Crystal record: Ge2SSe (P4mm)

This crystal was built from Pb2SSe (Pm; itself made from PbS by substitution) by replacing Pb by Ge.

Method
The geometry is from PBEsol (Quantum ESPRESSO, 60 Ry cutoff) under symmetry constraints. Single-point runs followed with HLE16 (VASP). Values from the machine-learned potential MACE-MPA-0 and r2SCAN (VASP) follow a separate relaxation.

Computing times, on virtual CPUs of a shared Intel Xeon server
Method | k-points | One run
PBEsol (Quantum ESPRESSO) | 9×9×6 | 3.1 min on 1 CPU
HLE16 (VASP) | 9×9×6 | not given
r2SCAN (VASP) | 9×9×6 | not given
MACE-MPA-0 | n/a | under 1 s on 1 CPU
One run is the wall time to compute the 4-atom cell from scratch, at fixed geometry with those k-points, plus any analysis of its bands, orbitals and charges, which differs between methods.

A machine-learned potential finds that this structure, once disturbed, distorts and gains at least 17 meV per atom. The formation energy's elemental references include the S8 molecule. HLE16 is the GGA HCTH with its exchange raised by a quarter and its correlation halved, for band gaps.

Properties
Property | Method and value
Band gap (eV) | r2SCAN gives 0.63, HLE16 gives 0.50
Formation energy (eV/atom) | PBEsol gives −0.253, MACE-MPA-0 gives −0.215, r2SCAN gives −0.150
Volume per atom (Å³) | PBEsol gives 20.59, MACE-MPA-0 gives 24.46, r2SCAN gives 21.54
Harmonic-mean electron mass (m_e) | r2SCAN gives 0.219, HLE16 gives 1.391
Harmonic-mean hole mass (m_e) | r2SCAN gives 0.16, HLE16 gives 0.13
Highest TO phonon at Γ (cm⁻¹) | PBEsol gives 204, MACE-MPA-0 gives 255, r2SCAN gives 238

Stability
The polar vibrations of monochalcogenides of Ge, Sn or Pb are sensitive to the pseudopotential, the basis and, with a narrow gap or none, the k-mesh. Under one functional, two programs can differ on them by tens of cm⁻¹, and even on whether the cell is stable, so a difference between methods needn't come from the functional. At 0 K, PBEsol finds it unstable, with imaginary vibration at the zone centre (down to 83i cm⁻¹).

Structure
The crystal is tetragonal (P4mm). Its primitive cell in extended XYZ format, in Å:
4
Lattice="3.866 0 0.001 0 3.866 0 -0.0015 0 5.5115" pbc="T T T"
S 1.761 1.933 0.243
Se 3.694 0 2.967
Ge 3.694 0 0.083
Ge 1.761 1.933 2.711